Crystal record: SrCa2ZnO4 (Cmcm)

The starting structure is a calculated one from the Alexandria database (agm004775494).

r2SCAN: meta-GGA DFT (our DFT code), gave the structure
PBEsol: plane-wave DFT (our DFT code), relaxed for itself
MACE-MPA-0: machine-learned potential, relaxed for itself

Computing times, on virtual CPUs of a shared AMD EPYC server
Method | k-points | One run
r2SCAN (our DFT code) | 8×8×2 | 1.8 min on 1 CPU
r2SCAN (VASP) | 8×8×2 | not given
PBEsol (our DFT code) | 8×8×2 | 58 s on 1 CPU
r2SCAN+rVV10 (our DFT code) | 8×8×2 | 47 s on 6 CPUs
HSE06 (VASP) | 4×4×1 | not given
MACE-MPA-0 | n/a | under 1 s on 1 CPU
One run is the wall time to compute the 16-atom cell from scratch, at fixed geometry with those k-points, plus any analysis of its bands, orbitals and charges, which differs between methods. Semilocal runs correct the energies, forces and stresses of HSE06 (VASP) for a coarse k-mesh, and a single run's time leaves them out.

The crystal is orthorhombic (Cmcm). Its primitive cell in extended XYZ format, in Å:
16
Lattice="1.6906 -5.7089 0 1.6906 5.7089 0 0 0 11.6696" pbc="T T T"
O 0 0 0
O 0 0 5.835
O 1.691 -0.693 2.917
O 1.691 0.693 8.752
O 1.691 -2.697 7.265
O 1.691 2.697 4.405
O 1.691 2.697 1.43
O 1.691 -2.697 10.24
Ca 1.691 -1.483 0.505
Ca 1.691 1.483 11.164
Ca 1.691 1.483 6.34
Ca 1.691 -1.483 5.33
Zn 1.691 3.935 2.917
Zn 1.691 -3.935 8.752
Sr 1.691 -4.426 2.917
Sr 1.691 4.426 8.752

Sr has 6 O at 2.60 to 2.66 Å; Ca has 6 O at 2.28 to 2.54 Å; Zn has 4 O at 1.94 to 2.01 Å.

At 0 K, PBEsol finds it unstable, with imaginary vibration at the zone centre (down to 71i cm⁻¹).

Property | Method and value
Formation energy (eV/atom) | r2SCAN gives −2.733, PBEsol gives −2.566, MACE-MPA-0 gives −2.616
Bulk modulus (GPa) | PBEsol gives 106, MACE-MPA-0 gives 95
Shear modulus (GPa) | PBEsol gives 57, MACE-MPA-0 gives 52